Computed properties of MgCdTi2O6 (R3)

MgCdTi2O6 was modelled from ZnTiO3 (R3c) by replacing Zn by Cd, then replacing 50% of the Cd by Mg in an ordered pattern.

The geometry is from PBEsol (VASP, 520 eV cutoff) under symmetry constraints. Values from local-orbital PBE+U (SIESTA; U = 3 eV on Ti 3d) and the machine-learned potential MACE-MPA-0 follow a separate relaxation.

Computing times, on virtual CPUs of a shared server
Method | k-points | One run
PBEsol (VASP) | 6×6×6 | not given
PBE+U (SIESTA) | 6×6×6 | 68 s on 4 CPUs
r2SCAN (VASP) | 6×6×6 | not given
MACE-MPA-0 | n/a | under 1 s on 1 CPU
One run is the wall time to compute the 10-atom cell from scratch, at fixed geometry with those k-points, plus any analysis of its bands, orbitals and charges, which differs between methods.

A static permittivity above about 25 can be sensitive to the pseudopotential for Ti. Programs then differ by 10 to 40%, and two that agree can share an error.

Trigonal, R3 (No. 146, hexagonal axes), with a = 5.211 Å, c = 13.780 Å
O 9b (0.4147, 0.0127, 0.2284), 9b (0.2936, 0.3340, 0.0664)
Ti 3a (0, 0, 0.4975), 3a (0, 0, 0.0040)
Mg 3a (0, 0, 0.7868)
Cd 3a (0, 0, 0.2680)

Mg has 6 O at 2.08 to 2.13 Å; Ti has 6 O at 1.86 to 2.14 Å; Cd has 6 O at 2.20 to 2.45 Å.

Property | PBEsol | PBE+U | MACE-MPA-0
Band gap (eV) | 3.04 | 3.06 | n/a
Formation energy (eV/atom) | −2.684 | n/a | −2.730
Volume per atom (Å³) | 10.80 | 11.31 | 11.26
Mean static permittivity | 27.7 | n/a | n/a
Bulk modulus (GPa) | n/a | n/a | 142
Harmonic-mean hole mass (m_e) | 1.93 | 1.82 | n/a

In PBEsol the gap is nearly direct; the valence edge is mainly O p; the conduction edge is mainly Ti d.

At 0 K, PBEsol finds no imaginary vibration at the zone centre. Its PBEsol energy of mixing from CdTiO3 and MgTiO3 in the R3c structure is +12 meV/atom.